Cubic CdNi3O4 from first principles

This crystal was derived from NiO (Fm-3m) by replacing 25% of the Ni by Cd in an ordered pattern.

PBEsol: plane-wave DFT (Quantum ESPRESSO), gave the structure
CHGNet 0.3.0: machine-learned potential, relaxed for itself
r2SCAN: meta-GGA DFT (VASP), at the PBEsol geometry

Computing times, on virtual CPUs of a shared server
Method | k-points | One run
PBEsol (Quantum ESPRESSO) | 8×8×8 | 2.1 min on 4 CPUs
r2SCAN (VASP) | 8×8×8 | not given
CHGNet 0.3.0 | n/a | under 1 s on 1 CPU
One run is the wall time to compute the 8-atom cell from scratch, at fixed geometry with those k-points, plus any analysis of its bands, orbitals and charges, which differs between methods.

The spins were started parallel, and another order may lie lower. The k-mesh alone can make changes of about 3% in the density of states, so its trend here is hardly resolved.

The crystal is cubic (Pm-3m). Its primitive cell in extended XYZ format, in Å:
8
Lattice="2.48 -1.7536 -3.0373 2.48 3.5072 0 2.48 -1.7536 3.0373" pbc="T T T"
O 3.72 0 0
O 1.24 -0.877 -1.519
O 1.24 -0.877 1.519
O 1.24 1.754 0
Cd 0 0 0
Ni 2.48 0.877 1.519
Ni 2.48 0.877 -1.519
Ni 2.48 -1.754 0

At 0 K, CHGNet 0.3.0 finds no imaginary vibration in a supercell of 64 atoms.

Property | Method and value
Band gap (eV) | PBEsol gives 0.00, r2SCAN gives 0.11
Formation energy (eV/atom) | PBEsol gives −0.451
Spin moment per atom (μB) | PBEsol gives 0.20, r2SCAN gives 0.75
Volume per atom (Å³) | PBEsol gives 9.91, CHGNet 0.3.0 gives 10.67

It has no band gap in PBEsol, and the states at the Fermi level are mainly Ni d and O p. In GPAW, PBEsol converged to another spin state. With 11×11×11 k-points in place of 8×8×8, PBEsol converged to another spin state. All-electron LDA in the program FLEUR disagrees on the spin moment per atom, giving 0.00 μB. LDA in the program GPAW has no result, as it didn't converge within the allowed steps.